Relaxed structures: Ag3Sn

In Ag3Sn, every Ag atom was replaced by Pd, In or Au. Each began in the structure of Ag3Sn, and the atoms and the lattice relaxed within its symmetry.

Ag3Sn (Pmmn), relaxed in MS-B86bl (VASP):
{"group": "Pmmn", "origin": 2, "cell": {"a": 4.804, "b": 5.977, "c": 5.171}, "sites": [["Ag", "2a", 0.25, 0.25, 0.1701], ["Ag", "4e", 0.25, 0.0009, 0.6649], ["Sn", "2b", 0.25, 0.75, 0.1742]]}

Pd3Sn (Pmmn), relaxed in PBEsol (our DFT code):
{"group": "Pmmn", "origin": 2, "cell": {"a": 4.591, "b": 5.711, "c": 4.782}, "sites": [["Pd", "2a", 0.25, 0.25, 0.1851], ["Pd", "4e", 0.25, 0.5005, 0.6829], ["Sn", "2b", 0.25, 0.75, 0.1857]]}

Pd3Sn (Pmmn), relaxed in MS-B86bl (VASP):
{"group": "Pmmn", "origin": 2, "cell": {"a": 4.615, "b": 5.734, "c": 4.794}, "sites": [["Pd", "2a", 0.25, 0.25, 0.1862], ["Pd", "4e", 0.25, 0.5005, 0.6847], ["Sn", "2b", 0.25, 0.75, 0.1874]]}

In3Sn (Pmmn), relaxed in PBEsol (our DFT code):
{"group": "Pmmn", "origin": 2, "cell": {"a": 5.469, "b": 6.943, "c": 5.478}, "sites": [["In", "2a", 0.25, 0.25, 0.2214], ["In", "4e", 0.25, 0, 0.7243], ["Sn", "2b", 0.25, 0.75, 0.2264]]}

In3Sn (Pmmn), relaxed in MS-B86bl (VASP):
{"group": "Pmmn", "origin": 2, "cell": {"a": 5.498, "b": 7.017, "c": 5.536}, "sites": [["In", "2a", 0.25, 0.25, 0.2236], ["In", "4e", 0.25, 0.5002, 0.7262], ["Sn", "2b", 0.25, 0.75, 0.231]]}

Au3Sn (Pmmn), unstable to distortion according to a learned potential, relaxed in PBEsol (our DFT code):
{"group": "Pmmn", "origin": 2, "cell": {"a": 5.001, "b": 5.867, "c": 5.054}, "sites": [["Au", "2a", 0.25, 0.25, 0.1664], ["Au", "4e", 0.25, 0.0026, 0.6623], ["Sn", "2b", 0.25, 0.75, 0.1649]]}

Au3Sn (Pmmn), unstable to distortion according to a learned potential, relaxed in MS-B86bl (VASP):
{"group": "Pmmn", "origin": 2, "cell": {"a": 5.082, "b": 5.842, "c": 5.023}, "sites": [["Au", "2a", 0.25, 0.25, 0.158], ["Au", "4e", 0.25, 0.003, 0.6567], ["Sn", "2b", 0.25, 0.75, 0.1615]]}

Pd3Sn (Pmmn), held on the lattice of Ag3Sn, relaxed in PBEsol (our DFT code):
{"group": "Pmmn", "origin": 2, "cell": {"a": 4.775, "b": 5.943, "c": 5.12}, "sites": [["Pd", "2a", 0.25, 0.25, 0.185], ["Pd", "4e", 0.25, 0.0006, 0.6838], ["Sn", "2b", 0.25, 0.75, 0.193]]}

Pd3Sn (Pmmn), held on the lattice of Ag3Sn, relaxed in r2SCAN (our DFT code):
{"group": "Pmmn", "origin": 2, "cell": {"a": 4.825, "b": 6.045, "c": 5.163}, "sites": [["Pd", "2a", 0.25, 0.25, 0.184], ["Pd", "4e", 0.25, 0.0014, 0.6879], ["Sn", "2b", 0.25, 0.75, 0.2024]]}

Pd3Sn (Pmmn), held on the lattice of Ag3Sn, relaxed in MS-B86bl (VASP):
{"group": "Pmmn", "origin": 2, "cell": {"a": 4.804, "b": 5.992, "c": 5.159}, "sites": [["Pd", "2a", 0.25, 0.25, 0.1891], ["Pd", "4e", 0.25, 0.0016, 0.6913], ["Sn", "2b", 0.25, 0.75, 0.21]]}
